Hexagonal CuMgS2 from first principles

This crystal was derived from CuZnS2 (P-6m2; itself made from CuS by substitution) by replacing Zn by Co, then replacing Co by Mg.

Method
We optimised the atoms and lattice with plane-wave PBE in VASP, keeping the symmetry. For comparison we relaxed it with the machine-learned potential MACE-MPA-0.

Computing times, on virtual CPUs of a shared server
Method | k-points | One run
PBE (VASP) | 9×9×2 | 2.9 min on 8 CPUs
MACE-MPA-0 | n/a | under 1 s on 1 CPU
One run is the wall time to compute the 12-atom cell from scratch, at fixed geometry with those k-points, plus any analysis of its bands, orbitals and charges, which differs between methods.

A machine-learned potential finds that this structure, once disturbed, distorts and gains at least 132 meV per atom. The density of states is a broadened average over interpolated bands, and can be 20% or more from the value at the Fermi level itself. The formation energy's elemental references include the S8 molecule. The spins were started parallel, and another order may lie lower.

Properties
Property | PBE | MACE-MPA-0
Formation energy (eV/atom) | −0.563 | −0.572
Spin moment per atom (μB) | 0.08 | n/a
Volume per atom (Å³) | 20.49 | 19.82
Density of states within 0.4 eV of E_F (states/eV per atom) | 0.49 | n/a

It has no band gap in PBE, and the states at the Fermi level are mainly S p and Cu d.

Stability
At 0 K, MACE-MPA-0 finds it unstable, with imaginary vibration at the zone centre (down to 215i cm⁻¹).

Structure
The crystal is hexagonal (P-6m2). Its primitive cell in extended XYZ format, in Å:
12
Lattice="3.9734 0 0 -1.9867 3.441 0 0 0 17.9823" pbc="T T T"
S 1.987 1.147 3.294
S 1.987 1.147 11.892
S 1.987 1.147 6.09
S 1.987 1.147 14.688
S 0 2.294 8.991
S 0 0 0
Cu 0 2.294 11.52
Cu 0 2.294 6.462
Cu 0 2.294 0
Mg 0 0 2.558
Mg 0 0 15.424
Mg 0 0 8.991